Relaxed structures: Mg4Ag4Bi3Sb

In Mg4Ag4Bi3Sb, every Mg atom was replaced by Ca, Zn or Cd. Each began in the structure of Mg4Ag4Bi3Sb, and the atoms and the lattice relaxed within its symmetry.

Mg4Ag4Bi3Sb (I4mm), relaxed in PBEsol (our DFT code):
{"group": "I4mm", "cell": {"a": 6.338, "c": 13.591}, "sites": [["Ag", "8c", 0.2452, 0.2452, 0.7484], ["Bi", "2a", 0, 0, 0.5995], ["Bi", "4b", 0, 0.5, 0.395], ["Mg", "2a", 0, 0, 0.379], ["Mg", "2a", 0, 0, 0.8962], ["Mg", "4b", 0, 0.5, 0.114], ["Sb", "2a", 0, 0, 0.1135]]}

Mg4Ag4Bi3Sb (I4mm), relaxed in rMS-RPBEl (VASP):
{"group": "I4mm", "cell": {"a": 6.426, "c": 13.651}, "sites": [["Ag", "8c", 0.2452, 0.2452, 0.7483], ["Bi", "2a", 0, 0, 0.6004], ["Bi", "4b", 0, 0.5, 0.3938], ["Mg", "2a", 0, 0, 0.3789], ["Mg", "2a", 0, 0, 0.8969], ["Mg", "4b", 0, 0.5, 0.1139], ["Sb", "2a", 0, 0, 0.1153]]}

Mg4Ag4Bi3Sb (I4mm), relaxed in HISS (our DFT code):
{"group": "I4mm", "cell": {"a": 6.331, "c": 13.941}, "sites": [["Ag", "8c", 0.2498, 0.2498, 0.7483], ["Bi", "2a", 0, 0, 0.6052], ["Bi", "4b", 0, 0.5, 0.3919], ["Mg", "2a", 0, 0, 0.3922], ["Mg", "2a", 0, 0, 0.9036], ["Mg", "4b", 0, 0.5, 0.1045], ["Sb", "2a", 0, 0, 0.1131]]}

Mg4Ag4Bi3Sb (I4mm), relaxed in HSE06 (our DFT code):
{"group": "I4mm", "cell": {"a": 6.352, "c": 13.883}, "sites": [["Ag", "8c", 0.2489, 0.2489, 0.7483], ["Bi", "2a", 0, 0, 0.6034], ["Bi", "4b", 0, 0.5, 0.3932], ["Mg", "2a", 0, 0, 0.3885], ["Mg", "2a", 0, 0, 0.9011], ["Mg", "4b", 0, 0.5, 0.1075], ["Sb", "2a", 0, 0, 0.1124]]}

Mg4Ag4Bi3Sb (I4mm), relaxed in LDA (SIESTA):
{"group": "I4mm", "cell": {"a": 6.271, "c": 13.466}, "sites": [["Ag", "8c", 0.2451, 0.2451, 0.7487], ["Bi", "2a", 0, 0, 0.5981], ["Bi", "4b", 0, 0.5, 0.3967], ["Mg", "2a", 0, 0, 0.3769], ["Mg", "2a", 0, 0, 0.8923], ["Mg", "4b", 0, 0.5, 0.1167], ["Sb", "2a", 0, 0, 0.1112]]}

Ca4Ag4Bi3Sb (I4mm), relaxed in r2SCAN (our DFT code):
{"group": "I4mm", "cell": {"a": 6.542, "c": 14.889}, "sites": [["Ag", "8c", 0.2379, 0.2379, 0.2487], ["Bi", "2a", 0, 0, 0.6277], ["Bi", "4b", 0, 0.5, 0.3776], ["Ca", "2a", 0, 0, 0.4084], ["Ca", "2a", 0, 0, 0.9013], ["Ca", "4b", 0, 0.5, 0.0964], ["Sb", "2a", 0, 0, 0.1199]]}

Ca4Ag4Bi3Sb (I4mm), relaxed in HISS (our DFT code):
{"group": "I4mm", "cell": {"a": 6.548, "c": 14.99}, "sites": [["Ag", "8c", 0.2448, 0.2448, 0.2487], ["Bi", "2a", 0, 0, 0.6247], ["Bi", "4b", 0, 0.5, 0.3766], ["Ca", "2a", 0, 0, 0.4068], ["Ca", "2a", 0, 0, 0.9068], ["Ca", "4b", 0, 0.5, 0.0945], ["Sb", "2a", 0, 0, 0.125]]}

Ca4Ag4Bi3Sb (I4mm), relaxed in HSE06 (our DFT code):
{"group": "I4mm", "cell": {"a": 6.55, "c": 14.981}, "sites": [["Ag", "8c", 0.2447, 0.2447, 0.2487], ["Bi", "2a", 0, 0, 0.6244], ["Bi", "4b", 0, 0.5, 0.377], ["Ca", "2a", 0, 0, 0.4064], ["Ca", "2a", 0, 0, 0.9063], ["Ca", "4b", 0, 0.5, 0.0949], ["Sb", "2a", 0, 0, 0.1244]]}

Ca4Ag4Bi3Sb (I4mm), relaxed in LDA (SIESTA):
{"group": "I4mm", "cell": {"a": 6.386, "c": 14.411}, "sites": [["Ag", "8c", 0.2371, 0.2371, 0.2488], ["Bi", "2a", 0, 0, 0.6276], ["Bi", "4b", 0, 0.5, 0.3793], ["Ca", "2a", 0, 0, 0.4069], ["Ca", "2a", 0, 0, 0.8974], ["Ca", "4b", 0, 0.5, 0.0989], ["Sb", "2a", 0, 0, 0.1165]]}

Zn4Ag4Bi3Sb (I4mm), relaxed in r2SCAN (our DFT code) (doubtful: it relaxed to a cell whose proportions differ from the given one's by over 8%):
{"group": "I4mm", "cell": {"a": 6.228, "c": 13.226}, "sites": [["Ag", "8c", 0.2479, 0.2479, 0.7487], ["Bi", "2a", 0, 0, 0.5881], ["Bi", "4b", 0, 0.5, 0.4083], ["Sb", "2a", 0, 0, 0.0967], ["Zn", "2a", 0, 0, 0.3723], ["Zn", "2a", 0, 0, 0.8846], ["Zn", "4b", 0, 0.5, 0.1234]]}

Zn4Ag4Bi3Sb (I4mm), relaxed in HSE06 (our DFT code) (doubtful: it relaxed to a cell whose proportions differ from the given one's by over 8%):
{"group": "I4mm", "cell": {"a": 6.263, "c": 13.275}, "sites": [["Ag", "8c", 0.2481, 0.2481, 0.7486], ["Bi", "2a", 0, 0, 0.5902], ["Bi", "4b", 0, 0.5, 0.4061], ["Sb", "2a", 0, 0, 0.099], ["Zn", "2a", 0, 0, 0.3754], ["Zn", "2a", 0, 0, 0.8882], ["Zn", "4b", 0, 0.5, 0.1203]]}

Zn4Ag4Bi3Sb (I4mm), relaxed in LDA (SIESTA):
{"group": "I4mm", "cell": {"a": 5.818, "c": 13.959}, "sites": [["Ag", "8c", 0.249, 0.249, 0.7493], ["Bi", "2a", 0, 0, 0.5801], ["Bi", "4b", 0, 0.5, 0.4188], ["Sb", "2a", 0, 0, 0.0853], ["Zn", "2a", 0, 0, 0.3703], ["Zn", "2a", 0, 0, 0.8763], ["Zn", "4b", 0, 0.5, 0.1266]]}

Cd4Ag4Bi3Sb (I4mm), unstable to distortion according to a learned potential, relaxed in r2SCAN (our DFT code):
{"group": "I4mm", "cell": {"a": 6.493, "c": 13.724}, "sites": [["Ag", "8c", 0.2429, 0.2429, 0.7487], ["Bi", "2a", 0, 0, 0.5974], ["Bi", "4b", 0, 0.5, 0.3964], ["Cd", "2a", 0, 0, 0.3767], ["Cd", "2a", 0, 0, 0.8961], ["Cd", "4b", 0, 0.5, 0.1152], ["Sb", "2a", 0, 0, 0.1114]]}

Cd4Ag4Bi3Sb (I4mm), unstable to distortion according to a learned potential, relaxed in rMS-RPBEl (VASP):
{"group": "I4mm", "cell": {"a": 6.488, "c": 13.705}, "sites": [["Ag", "8c", 0.2454, 0.2454, 0.7485], ["Bi", "2a", 0, 0, 0.5984], ["Bi", "4b", 0, 0.5, 0.3965], ["Cd", "2a", 0, 0, 0.3784], ["Cd", "2a", 0, 0, 0.8949], ["Cd", "4b", 0, 0.5, 0.115], ["Sb", "2a", 0, 0, 0.1114]]}

Cd4Ag4Bi3Sb (I4mm), unstable to distortion according to a learned potential, relaxed in HISS (our DFT code):
{"group": "I4mm", "cell": {"a": 6.475, "c": 13.792}, "sites": [["Ag", "8c", 0.2472, 0.2472, 0.7485], ["Bi", "2a", 0, 0, 0.6015], ["Bi", "4b", 0, 0.5, 0.3946], ["Cd", "2a", 0, 0, 0.3847], ["Cd", "2a", 0, 0, 0.8985], ["Cd", "4b", 0, 0.5, 0.1105], ["Sb", "2a", 0, 0, 0.1111]]}

Cd4Ag4Bi3Sb (I4mm), unstable to distortion according to a learned potential, relaxed in HSE06 (our DFT code):
{"group": "I4mm", "cell": {"a": 6.496, "c": 13.804}, "sites": [["Ag", "8c", 0.2456, 0.2456, 0.7486], ["Bi", "2a", 0, 0, 0.5999], ["Bi", "4b", 0, 0.5, 0.3952], ["Cd", "2a", 0, 0, 0.3818], ["Cd", "2a", 0, 0, 0.8981], ["Cd", "4b", 0, 0.5, 0.112], ["Sb", "2a", 0, 0, 0.1116]]}

Cd4Ag4Bi3Sb (I4mm), unstable to distortion according to a learned potential, relaxed in LDA (SIESTA):
{"group": "I4mm", "cell": {"a": 6.291, "c": 13.5}, "sites": [["Ag", "8c", 0.2425, 0.2425, 0.7492], ["Bi", "2a", 0, 0, 0.592], ["Bi", "4b", 0, 0.5, 0.4017], ["Cd", "2a", 0, 0, 0.3707], ["Cd", "2a", 0, 0, 0.8887], ["Cd", "4b", 0, 0.5, 0.1214], ["Sb", "2a", 0, 0, 0.1058]]}

Cd4Ag4Bi3Sb (I4mm), held on the lattice of Mg4Ag4Bi3Sb, relaxed in PBEsol (our DFT code):
{"group": "I4mm", "cell": {"a": 6.338, "c": 13.591}, "sites": [["Ag", "8c", 0.2433, 0.2433, 0.7489], ["Bi", "2a", 0, 0, 0.5941], ["Bi", "4b", 0, 0.5, 0.3996], ["Cd", "2a", 0, 0, 0.375], ["Cd", "2a", 0, 0, 0.8935], ["Cd", "4b", 0, 0.5, 0.1171], ["Sb", "2a", 0, 0, 0.1086]]}

Cd4Ag4Bi3Sb (I4mm), held on the lattice of Mg4Ag4Bi3Sb, relaxed in r2SCAN (our DFT code):
{"group": "I4mm", "cell": {"a": 6.353, "c": 13.823}, "sites": [["Ag", "8c", 0.2444, 0.2444, 0.7488], ["Bi", "2a", 0, 0, 0.5962], ["Bi", "4b", 0, 0.5, 0.3982], ["Cd", "2a", 0, 0, 0.3788], ["Cd", "2a", 0, 0, 0.8958], ["Cd", "4b", 0, 0.5, 0.1142], ["Sb", "2a", 0, 0, 0.1091]]}

Cd4Ag4Bi3Sb (I4mm), held on the lattice of Mg4Ag4Bi3Sb, relaxed in HISS (our DFT code):
{"group": "I4mm", "cell": {"a": 6.331, "c": 13.94}, "sites": [["Ag", "8c", 0.2472, 0.2472, 0.7486], ["Bi", "2a", 0, 0, 0.5996], ["Bi", "4b", 0, 0.5, 0.3962], ["Cd", "2a", 0, 0, 0.3855], ["Cd", "2a", 0, 0, 0.8993], ["Cd", "4b", 0, 0.5, 0.1095], ["Sb", "2a", 0, 0, 0.1097]]}

Cd4Ag4Bi3Sb (I4mm), held on the lattice of Mg4Ag4Bi3Sb, relaxed in HSE06 (our DFT code):
{"group": "I4mm", "cell": {"a": 6.352, "c": 13.886}, "sites": [["Ag", "8c", 0.2459, 0.2459, 0.7487], ["Bi", "2a", 0, 0, 0.598], ["Bi", "4b", 0, 0.5, 0.397], ["Cd", "2a", 0, 0, 0.3827], ["Cd", "2a", 0, 0, 0.8983], ["Cd", "4b", 0, 0.5, 0.1112], ["Sb", "2a", 0, 0, 0.1097]]}

Cd4Ag4Bi3Sb (I4mm), held on the lattice of Mg4Ag4Bi3Sb, relaxed in LDA (SIESTA):
{"group": "I4mm", "cell": {"a": 6.271, "c": 13.466}, "sites": [["Ag", "8c", 0.2429, 0.2429, 0.7492], ["Bi", "2a", 0, 0, 0.5919], ["Bi", "4b", 0, 0.5, 0.402], ["Cd", "2a", 0, 0, 0.3713], ["Cd", "2a", 0, 0, 0.8887], ["Cd", "4b", 0, 0.5, 0.1211], ["Sb", "2a", 0, 0, 0.1054]]}
